Relaxed structures: TiSe2

Hydrostatic pressure was applied to TiSe2. The atoms and the lattice relaxed at each pressure.

TiSe2 (R-3m), unstable to distortion according to a learned potential, relaxed in r2SCAN+D3(BJ) (VASP):
{"group": "R-3m", "cell": {"a": 3.535, "c": 19.879}, "sites": [["Se", "6c", 0, 0, 0.4099], ["Ti", "3a", 0, 0, 0]]}

TiSe2 (R-3m), unstable to distortion according to a learned potential, relaxed in rev-vdW-DF2 (VASP):
{"group": "R-3m", "cell": {"a": 3.513, "c": 19.906}, "sites": [["Se", "6c", 0, 0, 0.4113], ["Ti", "3a", 0, 0, 0]]}

TiSe2 (R-3m), unstable to distortion according to a learned potential, relaxed in HSE06+D3(BJ) (VASP):
{"group": "R-3m", "cell": {"a": 3.462, "c": 19.256}, "sites": [["Se", "6c", 0, 0, 0.4127], ["Ti", "3a", 0, 0, 0]]}

TiSe2 (R-3m), at 2 GPa, relaxed in r2SCAN+D3(BJ) (VASP):
{"group": "R-3m", "cell": {"a": 3.498, "c": 19.223}, "sites": [["Se", "6c", 0, 0, 0.4127], ["Ti", "3a", 0, 0, 0]]}

TiSe2 (R-3m), at 2 GPa, relaxed in rev-vdW-DF2 (VASP):
{"group": "R-3m", "cell": {"a": 3.476, "c": 19.209}, "sites": [["Se", "6c", 0, 0, 0.4143], ["Ti", "3a", 0, 0, 0]]}

TiSe2 (R-3m), at 2 GPa, relaxed in HSE06+D3(BJ) (VASP):
{"group": "R-3m", "cell": {"a": 3.428, "c": 18.849}, "sites": [["Se", "6c", 0, 0, 0.4146], ["Ti", "3a", 0, 0, 0]]}

TiSe2 (R-3m), at 4 GPa, relaxed in r2SCAN+D3(BJ) (VASP):
{"group": "R-3m", "cell": {"a": 3.467, "c": 18.785}, "sites": [["Se", "6c", 0, 0, 0.4146], ["Ti", "3a", 0, 0, 0]]}

TiSe2 (R-3m), at 4 GPa, relaxed in rev-vdW-DF2 (VASP):
{"group": "R-3m", "cell": {"a": 3.448, "c": 18.739}, "sites": [["Se", "6c", 0, 0, 0.4161], ["Ti", "3a", 0, 0, 0]]}

TiSe2 (R-3m), at 4 GPa, relaxed in HSE06+D3(BJ) (VASP):
{"group": "R-3m", "cell": {"a": 3.398, "c": 18.57}, "sites": [["Se", "6c", 0, 0, 0.4159], ["Ti", "3a", 0, 0, 0]]}

TiSe2 (R-3m), at 8 GPa, relaxed in r2SCAN+D3(BJ) (VASP):
{"group": "R-3m", "cell": {"a": 3.418, "c": 18.163}, "sites": [["Se", "6c", 0, 0, 0.4173], ["Ti", "3a", 0, 0, 0]]}

TiSe2 (R-3m), at 8 GPa, relaxed in rev-vdW-DF2 (VASP):
{"group": "R-3m", "cell": {"a": 3.397, "c": 18.203}, "sites": [["Se", "6c", 0, 0, 0.4185], ["Ti", "3a", 0, 0, 0]]}

TiSe2 (R-3m), at 8 GPa, relaxed in HSE06+D3(BJ) (VASP):
{"group": "R-3m", "cell": {"a": 3.35, "c": 18.058}, "sites": [["Se", "6c", 0, 0, 0.4181], ["Ti", "3a", 0, 0, 0]]}
